Relaxed structures: Fe2Pt3Ni7

In Fe2Pt3Ni7, every Ni atom was replaced by Co or Pd. Each began in the structure of Fe2Pt3Ni7, and the atoms and the lattice relaxed within its symmetry.

Fe2Pt3Ni7 (C2/m), spin-polarized, relaxed in PBEsol:
{"group": "C2/m", "cell": {"a": 8.857, "b": 5.122, "c": 6.265, "beta": 90.08}, "sites": [["Fe", "4i", 0.1669, 0, 0.6625], ["Ni", "2b", 0, 0.5, 0], ["Ni", "4e", 0.25, 0.25, 0], ["Ni", "8j", 0.0832, 0.2489, 0.3341], ["Pt", "2a", 0, 0, 0], ["Pt", "4i", 0.1662, 0.5, 0.6672]]}

Fe2Pt3Ni7 (C2/m), spin-polarized, relaxed in r2SCAN+rVV10:
{"group": "C2/m", "cell": {"a": 8.904, "b": 5.138, "c": 6.293, "beta": 90.12}, "sites": [["Fe", "4i", 0.1665, 0, 0.3373], ["Ni", "2b", 0, 0.5, 0], ["Ni", "4e", 0.25, 0.25, 0], ["Ni", "8j", 0.0832, 0.2497, 0.6669], ["Pt", "2a", 0, 0, 0], ["Pt", "4i", 0.1662, 0.5, 0.333]]}

Fe2Pt3Ni7 (C2/m), spin-polarized, relaxed in HSE06:
{"group": "C2/m", "cell": {"a": 9.074, "b": 5.2, "c": 6.392, "beta": 90.68}, "sites": [["Fe", "4i", 0.1648, 0, 0.3382], ["Ni", "2b", 0, 0.5, 0], ["Ni", "4e", 0.25, 0.25, 0], ["Ni", "8j", 0.0828, 0.2483, 0.6654], ["Pt", "2a", 0, 0, 0], ["Pt", "4i", 0.1666, 0.5, 0.3333]]}

Fe2Pt3Co7 (C2/m), spin-polarized, relaxed in PBEsol:
{"group": "C2/m", "cell": {"a": 8.86, "b": 5.126, "c": 6.275, "beta": 90.16}, "sites": [["Co", "2b", 0, 0.5, 0], ["Co", "4e", 0.25, 0.25, 0], ["Co", "8j", 0.0836, 0.2527, 0.3312], ["Fe", "4i", 0.1656, 0, 0.6641], ["Pt", "2a", 0, 0, 0], ["Pt", "4i", 0.1662, 0.5, 0.6677]]}

Fe2Pt3Co7 (C2/m), spin-polarized, relaxed in r2SCAN+rVV10:
{"group": "C2/m", "cell": {"a": 8.997, "b": 5.153, "c": 6.328, "beta": 90.71}, "sites": [["Co", "2b", 0, 0.5, 0], ["Co", "4e", 0.25, 0.25, 0], ["Co", "8j", 0.0822, 0.2548, 0.6692], ["Fe", "4i", 0.1662, 0, 0.3355], ["Pt", "2a", 0, 0, 0], ["Pt", "4i", 0.1679, 0.5, 0.3315]]}

Fe2Pt3Co7 (C2/m), spin-polarized, relaxed in HSE06:
{"group": "C2/m", "cell": {"a": 9.219, "b": 5.24, "c": 6.519, "beta": 91.85}, "sites": [["Co", "2b", 0, 0.5, 0], ["Co", "4e", 0.25, 0.25, 0], ["Co", "8j", 0.079, 0.2505, 0.6691], ["Fe", "4i", 0.1714, 0, 0.3244], ["Pt", "2a", 0, 0, 0], ["Pt", "4i", 0.1704, 0.5, 0.3374]]}

Fe2Pt3Pd7 (C2/m), spin-polarized, relaxed in r2SCAN+rVV10:
{"group": "C2/m", "cell": {"a": 9.501, "b": 5.465, "c": 6.685, "beta": 90.37}, "sites": [["Fe", "4i", 0.1674, 0, 0.3387], ["Pd", "2b", 0, 0.5, 0], ["Pd", "4e", 0.25, 0.25, 0], ["Pd", "8j", 0.0829, 0.2477, 0.6637], ["Pt", "2a", 0, 0, 0], ["Pt", "4i", 0.1694, 0.5, 0.3387]]}

Fe2Pt3Pd7 (C2/m), spin-polarized, relaxed in HSE06:
{"group": "C2/m", "cell": {"a": 9.549, "b": 5.49, "c": 6.72, "beta": 90.73}, "sites": [["Fe", "4i", 0.1677, 0, 0.3398], ["Pd", "2b", 0, 0.5, 0], ["Pd", "4e", 0.25, 0.25, 0], ["Pd", "8j", 0.0826, 0.2478, 0.6643], ["Pt", "2a", 0, 0, 0], ["Pt", "4i", 0.1695, 0.5, 0.3399]]}

Fe2Pt3Pd7 (C2/m), held on the lattice of Fe2Pt3Ni7, spin-polarized, relaxed in r2SCAN:
{"group": "C2/m", "cell": {"a": 8.939, "b": 5.156, "c": 6.317, "beta": 90.15}, "sites": [["Fe", "4i", 0.1673, 0, 0.335], ["Pd", "2b", 0, 0.5, 0], ["Pd", "4e", 0.25, 0.25, 0], ["Pd", "8j", 0.0832, 0.2477, 0.6634], ["Pt", "2a", 0, 0, 0], ["Pt", "4i", 0.169, 0.5, 0.3378]]}

Fe2Pt3Pd7 (C2/m), held on the lattice of Fe2Pt3Ni7, spin-polarized, relaxed in PBEsol:
{"group": "C2/m", "cell": {"a": 8.857, "b": 5.122, "c": 6.265, "beta": 90.07}, "sites": [["Fe", "4i", 0.1673, 0, 0.6656], ["Pd", "2b", 0, 0.5, 0], ["Pd", "4e", 0.25, 0.25, 0], ["Pd", "8j", 0.0834, 0.2474, 0.3368], ["Pt", "2a", 0, 0, 0], ["Pt", "4i", 0.1689, 0.5, 0.6624]]}

Fe2Pt3Pd7 (C2/m), held on the lattice of Fe2Pt3Ni7, spin-polarized, relaxed in r2SCAN+rVV10:
{"group": "C2/m", "cell": {"a": 8.903, "b": 5.138, "c": 6.293, "beta": 90.11}, "sites": [["Fe", "4i", 0.1673, 0, 0.3348], ["Pd", "2b", 0, 0.5, 0], ["Pd", "4e", 0.25, 0.25, 0], ["Pd", "8j", 0.0832, 0.2476, 0.6634], ["Pt", "2a", 0, 0, 0], ["Pt", "4i", 0.169, 0.5, 0.3377]]}

Fe2Pt3Pd7 (C2/m), held on the lattice of Fe2Pt3Ni7, spin-polarized, relaxed in HSE06:
{"group": "C2/m", "cell": {"a": 9.075, "b": 5.2, "c": 6.391, "beta": 90.68}, "sites": [["Fe", "4i", 0.1675, 0, 0.3358], ["Pd", "2b", 0, 0.5, 0], ["Pd", "4e", 0.25, 0.25, 0], ["Pd", "8j", 0.083, 0.2479, 0.6639], ["Pt", "2a", 0, 0, 0], ["Pt", "4i", 0.169, 0.5, 0.3382]]}
